Relaxed structures: MoS2

In MoS2, one S atom in 16 was replaced by Si, Se or Br. All runs used one cell of 24 atoms, in which the atoms and the lattice relaxed.

MoS2 (P63/mmc), relaxed in r2SCAN+D3(BJ):
{"group": "P6_3/mmc", "cell": {"a": 3.169, "c": 12.344}, "sites": [["Mo", "2d", "1/3", "2/3", 0.75], ["S", "4f", "1/3", "2/3", 0.1241]]}

Si substituting for S in MoS2 (P63/mmc), 1 in 16, relaxed in r2SCAN+D3(BJ):
{"group": "P3m1", "cell": {"a": 6.384, "c": 12.111}, "sites": [["Mo", "1a", 0, 0, 0.2513], ["Mo", "1c", "2/3", "1/3", 0.7452], ["Mo", "3d", 0.1718, 0.3436, 0.7474], ["Mo", "3d", 0.5002, 0.0004, 0.2534], ["S", "1a", 0, 0, 0.8696], ["S", "1c", "2/3", "1/3", 0.1255], ["S", "1c", "2/3", "1/3", 0.3805], ["S", "3d", 0.1651, 0.3302, 0.3803], ["S", "3d", 0.1673, 0.3345, 0.1248], ["S", "3d", 0.5001, 0.0003, 0.6187], ["S", "3d", 0.5028, 0.0056, 0.8759], ["Si", "1a", 0, 0, 0.6263]]}

Si substituting for S in MoS2 (P63/mmc), 1 in 16, relaxed in rVV10:
{"group": "P3m1", "cell": {"a": 6.479, "c": 12.229}, "sites": [["Mo", "1a", 0, 0, 0.2506], ["Mo", "1c", "2/3", "1/3", 0.746], ["Mo", "3d", 0.1718, 0.3435, 0.7482], ["Mo", "3d", 0.5002, 0.0003, 0.2526], ["S", "1a", 0, 0, 0.8711], ["S", "1c", "2/3", "1/3", 0.1242], ["S", "1c", "2/3", "1/3", 0.3803], ["S", "3d", 0.1652, 0.3304, 0.3801], ["S", "3d", 0.1672, 0.3345, 0.1235], ["S", "3d", 0.5001, 0.0002, 0.6189], ["S", "3d", 0.5027, 0.0055, 0.8772], ["Si", "1a", 0, 0, 0.6262]]}

Se substituting for S in MoS2 (P63/mmc), 1 in 16, relaxed in r2SCAN+D3(BJ):
{"group": "P3m1", "cell": {"a": 6.353, "c": 12.405}, "sites": [["Mo", "1a", 0, 0, 0.2491], ["Mo", "1c", "2/3", "1/3", 0.7522], ["Mo", "3d", 0.1679, 0.3359, 0.7522], ["Mo", "3d", 0.5001, 0.0001, 0.2489], ["S", "1a", 0, 0, 0.8753], ["S", "1c", "2/3", "1/3", 0.1238], ["S", "1c", "2/3", "1/3", 0.3742], ["S", "3d", 0, 0.5, 0.6272], ["S", "3d", 0.1666, 0.3331, 0.1239], ["S", "3d", 0.167, 0.3339, 0.374], ["S", "3d", 0.5002, 0.0004, 0.8776], ["Se", "1a", 0, 0, 0.6144]]}

Se substituting for S in MoS2 (P63/mmc), 1 in 16, relaxed in rVV10:
{"group": "P3m1", "cell": {"a": 6.446, "c": 12.485}, "sites": [["Mo", "1a", 0, 0, 0.2491], ["Mo", "1c", "2/3", "1/3", 0.7523], ["Mo", "3d", 0.168, 0.336, 0.7523], ["Mo", "3d", 0.5001, 0.0002, 0.2489], ["S", "1a", 0, 0, 0.8763], ["S", "1c", "2/3", "1/3", 0.1228], ["S", "1c", "2/3", "1/3", 0.3752], ["S", "3d", 0.1666, 0.3331, 0.1228], ["S", "3d", 0.167, 0.334, 0.3749], ["S", "3d", 0.5, 0, 0.6263], ["S", "3d", 0.5002, 0.0005, 0.8787], ["Se", "1a", 0, 0, 0.6127]]}

Br substituting for S in MoS2 (P63/mmc), 1 in 16, relaxed in r2SCAN+D3(BJ):
{"group": "P3m1", "cell": {"a": 6.361, "c": 12.424}, "sites": [["Br", "1a", 0, 0, 0.6042], ["Mo", "1a", 0, 0, 0.249], ["Mo", "1c", "2/3", "1/3", 0.7536], ["Mo", "3d", 0.1708, 0.3415, 0.7536], ["Mo", "3d", 0.5001, 0.0001, 0.2486], ["S", "1a", 0, 0, 0.8739], ["S", "1c", "2/3", "1/3", 0.1238], ["S", "1c", "2/3", "1/3", 0.3737], ["S", "3d", 0.002, 0.501, 0.879], ["S", "3d", 0.1665, 0.333, 0.1239], ["S", "3d", 0.1671, 0.3342, 0.3735], ["S", "3d", 0.5001, 0.0003, 0.6287]]}

Br substituting for S in MoS2 (P63/mmc), 1 in 16, relaxed in rVV10:
{"group": "P3m1", "cell": {"a": 6.45, "c": 12.515}, "sites": [["Br", "1a", 0, 0, 0.6018], ["Mo", "1a", 0, 0, 0.2488], ["Mo", "1c", "2/3", "1/3", 0.754], ["Mo", "3d", 0.1702, 0.3403, 0.754], ["Mo", "3d", 0.5002, 0.0003, 0.2484], ["S", "1a", 0, 0, 0.8754], ["S", "1c", "2/3", "1/3", 0.1225], ["S", "1c", "2/3", "1/3", 0.3747], ["S", "3d", 0.0021, 0.501, 0.8803], ["S", "3d", 0.1665, 0.3329, 0.1227], ["S", "3d", 0.1671, 0.3343, 0.3742], ["S", "3d", 0.5003, 0.0006, 0.6279]]}
